Relaxed structures: ZnInAl3

In ZnInAl3, a fraction x of the Zn atoms was replaced by Ag. Every composition used one cell of 10 atoms with 2 of these sites, and the atoms and the lattice relaxed.

ZnInAl3 (Cm), relaxed in PBEsol (our DFT code):
{"group": "Cm", "cell": {"a": 5.651, "b": 5.647, "c": 6.591, "beta": 115.37}, "sites": [["Al", "2a", 0.2054, 0, 0.4225], ["Al", "4b", 0.1065, 0.25, 0.7248], ["In", "2a", 0.0905, 0.5, 0.1927], ["Zn", "2a", 0.4974, 0.5, 0.0066]]}

ZnInAl3 (Cm), relaxed in BEEF-vdW (VASP):
{"group": "Cm", "cell": {"a": 5.743, "b": 5.75, "c": 6.697, "beta": 115.38}, "sites": [["Al", "2a", 0.2068, 0, 0.4252], ["Al", "4b", 0.1037, 0.25, 0.7193], ["In", "2a", 0.0956, 0.5, 0.2028], ["Zn", "2a", 0.4966, 0.5, 0.0046]]}

ZnInAl3 (Cm), relaxed in r2SCAN (our DFT code):
{"group": "Cm", "cell": {"a": 5.676, "b": 5.677, "c": 6.606, "beta": 115.43}, "sites": [["Al", "2a", 0.2188, 0, 0.4259], ["Al", "4b", 0.1186, 0.25, 0.7255], ["In", "2a", 0.0991, 0.5, 0.1865], ["Zn", "2a", 0.0098, 0, 0.0079]]}

ZnInAl3 (Cm), relaxed in HSEsol (our DFT code):
{"group": "Cm", "cell": {"a": 5.647, "b": 5.648, "c": 6.607, "beta": 115.29}, "sites": [["Al", "2a", 0.2067, 0, 0.425], ["Al", "4b", 0.106, 0.25, 0.7237], ["In", "2a", 0.0893, 0.5, 0.1901], ["Zn", "2a", 0.4985, 0.5, 0.0088]]}

ZnInAl3 (Cm), relaxed in HSE06 (our DFT code):
{"group": "Cm", "cell": {"a": 5.699, "b": 5.702, "c": 6.666, "beta": 115.3}, "sites": [["Al", "2a", 0.2071, 0, 0.4257], ["Al", "4b", 0.1048, 0.2499, 0.7214], ["In", "2a", 0.0917, 0.5, 0.1949], ["Zn", "2a", 0.498, 0.5, 0.0078]]}

ZnInAl3 (Cm), relaxed in LDA (CP2K):
{"group": "Cm", "cell": {"a": 5.599, "b": 5.592, "c": 6.515, "beta": 115.41}, "sites": [["Al", "2a", 0.2177, 0, 0.4239], ["Al", "4b", 0.1185, 0.2501, 0.7256], ["In", "2a", 0.1006, 0.5, 0.1893], ["Zn", "2a", 0.0095, 0, 0.007]]}

ZnAgIn2Al6 (Amm2), relaxed in BEEF-vdW (VASP):
{"group": "Amm2", "cell": {"a": 5.743, "b": 5.769, "c": 12.197}, "sites": [["Ag", "2a", 0, 0, 0.0023], ["Al", "2a", 0, 0, 0.2158], ["Al", "2b", 0.5, 0, 0.7117], ["Al", "8f", 0.2524, 0.2497, 0.3575], ["In", "2a", 0, 0, 0.6058], ["In", "2b", 0.5, 0, 0.1044], ["Zn", "2b", 0.5, 0, 0.5015]]}

ZnAgIn2Al6 (Amm2), relaxed in r2SCAN (our DFT code):
{"group": "Amm2", "cell": {"a": 5.708, "b": 5.703, "c": 11.936}, "sites": [["Ag", "2a", 0, 0, 0.9974], ["Al", "2a", 0, 0, 0.7844], ["Al", "2b", 0.5, 0, 0.2881], ["Al", "8f", 0.2524, 0.249, 0.6395], ["In", "2a", 0, 0, 0.3986], ["In", "2b", 0.5, 0, 0.9048], ["Zn", "2b", 0.5, 0, 0.4973]]}

ZnAgIn2Al6 (Amm2), relaxed in HSEsol (our DFT code):
{"group": "Amm2", "cell": {"a": 5.663, "b": 5.674, "c": 11.928}, "sites": [["Ag", "2b", 0.5, 0, 0.0031], ["Al", "2a", 0, 0, 0.7117], ["Al", "2b", 0.5, 0, 0.2147], ["Al", "8f", 0.2482, 0.2495, 0.36], ["In", "2a", 0, 0, 0.0972], ["In", "2b", 0.5, 0, 0.6012], ["Zn", "2a", 0, 0, 0.5034]]}

ZnAgIn2Al6 (Amm2), relaxed in HSE06 (our DFT code):
{"group": "Amm2", "cell": {"a": 5.706, "b": 5.725, "c": 12.058}, "sites": [["Ag", "2b", 0.5, 0, 0.0029], ["Al", "2a", 0, 0, 0.7122], ["Al", "2b", 0.5, 0, 0.2152], ["Al", "8f", 0.2482, 0.2496, 0.3589], ["In", "2a", 0, 0, 0.0997], ["In", "2b", 0.5, 0, 0.6026], ["Zn", "2a", 0, 0, 0.5031]]}

ZnAgIn2Al6 (Amm2), relaxed in LDA (CP2K):
{"group": "Amm2", "cell": {"a": 5.62, "b": 5.624, "c": 11.786}, "sites": [["Ag", "2b", 0.5, 0, 0.0028], ["Al", "2a", 0, 0, 0.7114], ["Al", "2b", 0.5, 0, 0.2152], ["Al", "8f", 0.2475, 0.2489, 0.361], ["In", "2a", 0, 0, 0.0952], ["In", "2b", 0.5, 0, 0.5996], ["Zn", "2a", 0, 0, 0.5029]]}

AgInAl3 (I4mm), relaxed in PBEsol (our DFT code):
{"group": "I4mm", "cell": {"a": 4.011, "c": 11.996}, "sites": [["Ag", "2a", 0, 0, 0.0079], ["Al", "2a", 0, 0, 0.2183], ["Al", "4b", 0, 0.5, 0.3647], ["In", "2a", 0, 0, 0.6093]]}

AgInAl3 (I4mm), relaxed in BEEF-vdW (VASP):
{"group": "I4mm", "cell": {"a": 4.063, "c": 12.325}, "sites": [["Ag", "2a", 0, 0, 0.0076], ["Al", "2a", 0, 0, 0.2197], ["Al", "4b", 0, 0.5, 0.361], ["In", "2a", 0, 0, 0.6155]]}

AgInAl3 (I4mm), relaxed in r2SCAN (our DFT code):
{"group": "I4mm", "cell": {"a": 4.029, "c": 12.052}, "sites": [["Ag", "2a", 0, 0, 0.0075], ["Al", "2a", 0, 0, 0.2189], ["Al", "4b", 0, 0.5, 0.3634], ["In", "2a", 0, 0, 0.6117]]}

AgInAl3 (started in I4mm), relaxed in HSE06 (our DFT code):
{"group": "Fmm2", "cell": {"a": 5.707, "b": 5.711, "c": 12.108}, "sites": [["Ag", "4a", 0, 0, 0.0035], ["Al", "4a", 0, 0, 0.7924], ["Al", "8b", 0.25, 0.25, 0.1489], ["In", "4a", 0, 0, 0.4]]}

AgInAl3 (started in I4mm), relaxed in LDA (CP2K):
{"group": "Fmm2", "cell": {"a": 5.617, "b": 5.619, "c": 11.891}, "sites": [["Ag", "4a", 0, 0, 0.9966], ["Al", "4a", 0, 0, 0.2076], ["Al", "8b", 0.25, 0.25, 0.353], ["In", "4a", 0, 0, 0.5963]]}
